Relaxed structures: Ti3NbCo8

One point defect at a time was put into Ti3NbCo8: Ti vacancy (next to 12 Co, 3 Nb and 1 Ti); Co vacancy (site 1 of 4). The perfect cell has 36 atoms. Its lattice was held, and the atoms relaxed.

Ti3NbCo8 (Cm), relaxed in PBEsol:
{"group": "Cm", "cell": {"a": 8.054, "b": 4.65, "c": 8.056, "beta": 109.47}, "sites": [["Co", "2a", 0.1872, 0, 0.5617], ["Co", "2a", 0.1875, 0.5, 0.0626], ["Co", "2a", 0.4375, 0.5, 0.3123], ["Co", "2a", 0.4386, 0, 0.813], ["Co", "4b", 0.1872, 0.2514, 0.8131], ["Co", "4b", 0.1875, 0.25, 0.3124], ["Nb", "2a", 0.3766, 0.5, 0.6297], ["Ti", "2a", 0.0023, 0, 0.0068], ["Ti", "2a", 0.3732, 0, 0.1198], ["Ti", "2a", 0.4977, 0, 0.493]]}

Ti3NbCo8 (Cm), relaxed in r2SCAN+rVV10:
{"group": "Cm", "cell": {"a": 8.065, "b": 4.656, "c": 8.066, "beta": 109.47}, "sites": [["Co", "2a", 0.0613, 0.5, 0.187], ["Co", "2a", 0.0625, 0, 0.6879], ["Co", "2a", 0.3127, 0, 0.9374], ["Co", "2a", 0.3129, 0.5, 0.4383], ["Co", "4b", 0.3124, 0.2499, 0.6875], ["Co", "4b", 0.3128, 0.2484, 0.1868], ["Nb", "2a", 0.1232, 0, 0.3697], ["Ti", "2a", 0.0025, 0.5, 0.5078], ["Ti", "2a", 0.127, 0.5, 0.8809], ["Ti", "2a", 0.4975, 0.5, 0.9924]]}

A neutral Ti vacancy (next to 12 Co, 3 Nb and 1 Ti) in Ti3NbCo8 (Cm), 36-atom cell, relaxed in r2SCAN (doubtful: the result may have an error that comes from the set-up or the analysis):
35
Lattice="7.0026 4.043 0 7.0026 -4.043 0 -2.3342 -1.3477 -7.6252" pbc="T T T"
Co 0.005 0.003 -7.144
Co 4.638 -0.001 -7.148
Co 9.32 -0.026 -7.148
Ti 4.694 -2.715 -6.659
Ti 6.998 1.379 -6.659
Ti 2.311 1.334 -6.389
Co 2.337 -2.705 -5.275
Co -1.165 -0.673 -5.264
Co 5.828 -0.667 -5.275
Co 10.54 -0.659 -5.258
Co 4.699 1.371 -5.258
Co 6.968 -2.667 -5.248
Co 1.174 -0.718 -5.248
Co 3.498 -0.722 -5.241
Co 8.126 -0.652 -5.241
Ti 4.667 -2.701 -3.738
Ti 6.997 1.349 -3.738
Co 4.722 2.726 -3.357
Co 2.325 -1.446 -3.346
Co 6.913 -1.307 -3.346
Nb 9.335 -0.262 -2.95
Nb 0.227 0.131 -2.955
Nb 4.441 0.129 -2.95
Co 3.501 -2.042 -1.43
Co 5.828 -1.988 -1.399
Co 8.181 -2.02 -1.403
Co 2.341 0.009 -1.403
Co 6.985 0.01 -1.43
Co 11.711 0.004 -1.442
Co 3.527 2.037 -1.363
Co 8.196 1.998 -1.399
Co 5.859 2.055 -1.442
Ti 4.714 0.013 -0.037
Ti 9.371 0.033 -0.037
Ti 6.924 3.998 -0.046

A neutral Ti vacancy (next to 12 Co, 3 Nb and 1 Ti) in Ti3NbCo8 (Cm), 36-atom cell, relaxed in PBEsol (doubtful: the result may have an error that comes from the set-up or the analysis):
35
Lattice="6.975 4.027 0 6.975 -4.027 0 -2.325 -1.3423 -7.5952" pbc="T T T"
Co 0.003 0.002 -7.116
Co 4.617 0 -7.121
Co 9.283 -0.028 -7.121
Ti 4.671 -2.701 -6.634
Ti 6.971 1.368 -6.634
Ti 2.305 1.331 -6.372
Co 2.328 -2.693 -5.258
Co 5.807 -0.664 -5.258
Co 6.943 -2.66 -5.229
Co -1.159 -0.669 -5.242
Co 1.168 -0.712 -5.229
Co 3.486 -0.715 -5.217
Co 8.099 -0.651 -5.217
Co 10.496 -0.655 -5.238
Co 4.68 1.363 -5.238
Ti 4.649 -2.69 -3.733
Ti 6.97 1.344 -3.733
Co 2.314 -1.441 -3.333
Co 6.884 -1.303 -3.333
Co 4.702 2.715 -3.343
Nb 9.298 -0.244 -2.931
Nb 0.213 0.123 -2.934
Nb 4.438 0.121 -2.931
Co 3.489 -2.036 -1.425
Co 5.803 -1.979 -1.392
Co 8.147 -2.011 -1.4
Co 2.332 0.006 -1.4
Co 6.956 0.012 -1.425
Co 11.667 0.007 -1.437
Co 3.514 2.029 -1.362
Co 5.839 2.047 -1.437
Co 8.162 1.988 -1.392
Ti 4.688 0.014 -0.031
Ti 9.331 0.026 -0.031
Ti 6.906 3.987 -0.038

A neutral Ti vacancy (next to 12 Co, 3 Nb and 1 Ti) in Ti3NbCo8 (Cm), 36-atom cell, relaxed in r2SCAN+rVV10 (doubtful: the result may have an error that comes from the set-up or the analysis):
35
Lattice="6.9841 4.0323 0 6.9841 -4.0323 0 -2.328 -1.3441 -7.6051" pbc="T T T"
Co 0.004 0.002 -7.125
Co 4.627 0 -7.129
Co 9.297 -0.025 -7.129
Ti 4.68 -2.706 -6.642
Ti 6.98 1.374 -6.642
Ti 2.306 1.331 -6.376
Co 2.331 -2.698 -5.261
Co 5.813 -0.665 -5.261
Co 6.95 -2.66 -5.235
Co -1.162 -0.671 -5.249
Co 1.171 -0.715 -5.235
Co 3.488 -0.719 -5.228
Co 8.105 -0.652 -5.228
Co 10.511 -0.658 -5.244
Co 4.686 1.367 -5.244
Ti 4.655 -2.693 -3.731
Ti 6.979 1.345 -3.731
Co 2.319 -1.442 -3.338
Co 6.895 -1.303 -3.338
Co 4.71 2.719 -3.347
Nb 9.311 -0.259 -2.941
Nb 0.225 0.13 -2.946
Nb 4.431 0.128 -2.941
Co 3.491 -2.038 -1.426
Co 5.812 -1.982 -1.397
Co 8.159 -2.014 -1.399
Co 2.335 0.008 -1.399
Co 6.965 0.01 -1.426
Co 11.68 0.004 -1.436
Co 3.518 2.031 -1.359
Co 5.843 2.049 -1.436
Co 8.173 1.992 -1.397
Ti 4.7 0.013 -0.036
Ti 9.345 0.031 -0.036
Ti 6.909 3.989 -0.044

A neutral Co vacancy (site 1 of 4) in Ti3NbCo8 (Cm), 36-atom cell, relaxed in r2SCAN (doubtful: the result may have an error that comes from the set-up or the analysis):
35
Lattice="7.0026 4.043 0 7.0026 -4.043 0 -2.3342 -1.3477 -7.6252" pbc="T T T"
Ti 7.03 -1.379 -7.574
Ti 2.324 -1.333 -7.599
Ti 11.667 -1.328 -7.562
Co 4.699 -0.003 -7.152
Co 9.2 0.092 -7.176
Co 0.151 -0.088 -7.052
Ti 6.968 1.285 -6.781
Ti 4.642 -2.663 -6.723
Ti 9.383 -2.657 -6.711
Co 3.392 -0.651 -5.292
Co 10.562 -0.59 -5.327
Co 7.067 -2.773 -5.234
Co 2.293 -2.635 -5.23
Co 5.782 -0.779 -5.187
Co -1.046 -0.708 -5.22
Co 8.178 -0.684 -5.223
Co 4.674 1.338 -5.225
Ti 6.971 1.32 -3.896
Ti 4.669 -2.729 -3.837
Ti 9.385 -2.647 -3.823
Co 2.184 -1.222 -3.451
Co 7.077 -1.432 -3.301
Co 11.653 -1.299 -3.346
Nb 6.994 -4.037 -2.789
Nb 4.706 -0.01 -2.82
Nb 9.291 0.008 -2.807
Co 3.497 -2.014 -1.622
Co 5.822 -2.018 -1.398
Co 10.489 -2.017 -1.444
Co 2.342 0.004 -1.417
Co 7.014 0.007 -1.444
Co 11.68 0.005 -1.375
Co 5.834 2.002 -1.429
Co 8.158 2.018 -1.45
Co 8.182 -2.051 -1.25

A neutral Co vacancy (site 1 of 4) in Ti3NbCo8 (Cm), 36-atom cell, relaxed in PBEsol (doubtful: the result may have an error that comes from the set-up or the analysis):
35
Lattice="6.975 4.027 0 6.975 -4.027 0 -2.325 -1.3423 -7.5952" pbc="T T T"
Ti 6.995 -1.357 -7.554
Ti 2.328 -1.337 -7.57
Ti 11.612 -1.331 -7.548
Co 4.681 -0.003 -7.122
Co 9.166 0.088 -7.148
Co 0.153 -0.095 -7.025
Ti 4.641 -2.666 -6.685
Ti 9.33 -2.654 -6.678
Ti 6.942 1.299 -6.74
Co 3.383 -0.644 -5.271
Co 10.52 -0.588 -5.305
Co 7.042 -2.758 -5.212
Co 2.284 -2.625 -5.216
Co 5.761 -0.775 -5.168
Co -1.048 -0.707 -5.194
Co 8.143 -0.678 -5.202
Co 4.656 1.335 -5.208
Ti 6.959 1.32 -3.868
Ti 4.641 -2.703 -3.821
Ti 9.341 -2.653 -3.805
Co 2.173 -1.219 -3.435
Co 7.05 -1.425 -3.287
Co 11.599 -1.301 -3.333
Nb 6.957 -4.019 -2.791
Nb 4.688 -0.002 -2.813
Nb 9.266 -0.003 -2.807
Co 3.484 -2.005 -1.615
Co 5.803 -2.011 -1.393
Co 10.451 -2.011 -1.426
Co 2.332 0.004 -1.415
Co 6.986 0.006 -1.437
Co 11.626 0.005 -1.377
Co 5.812 1.999 -1.425
Co 8.131 2.01 -1.443
Co 8.15 -2.038 -1.245

A neutral Co vacancy (site 1 of 4) in Ti3NbCo8 (Cm), 36-atom cell, relaxed in r2SCAN+rVV10 (doubtful: the result may have an error that comes from the set-up or the analysis):
35
Lattice="6.9841 4.0323 0 6.9841 -4.0323 0 -2.328 -1.3441 -7.6051" pbc="T T T"
Ti 7.011 -1.374 -7.555
Ti 2.319 -1.332 -7.579
Ti 11.637 -1.325 -7.543
Co 9.181 0.088 -7.158
Co 4.686 -0.006 -7.133
Co 0.154 -0.09 -7.032
Ti 6.95 1.283 -6.757
Ti 4.632 -2.657 -6.703
Ti 9.357 -2.651 -6.693
Co 3.38 -0.646 -5.278
Co 10.534 -0.584 -5.309
Co 7.05 -2.766 -5.22
Co 2.28 -2.624 -5.221
Co 5.766 -0.776 -5.174
Co -1.041 -0.707 -5.205
Co 8.155 -0.682 -5.211
Co 4.66 1.336 -5.216
Ti 6.954 1.316 -3.883
Ti 4.657 -2.719 -3.828
Ti 9.358 -2.641 -3.815
Co 2.179 -1.222 -3.441
Co 7.059 -1.427 -3.292
Co 11.622 -1.3 -3.338
Nb 6.974 -4.027 -2.783
Nb 4.691 -0.009 -2.814
Nb 9.27 0.007 -2.802
Co 3.488 -2.009 -1.615
Co 5.807 -2.013 -1.396
Co 10.462 -2.012 -1.438
Co 2.336 0.005 -1.414
Co 6.995 0.007 -1.441
Co 11.648 0.005 -1.376
Co 5.819 1.998 -1.424
Co 8.137 2.013 -1.443
Co 8.161 -2.044 -1.245
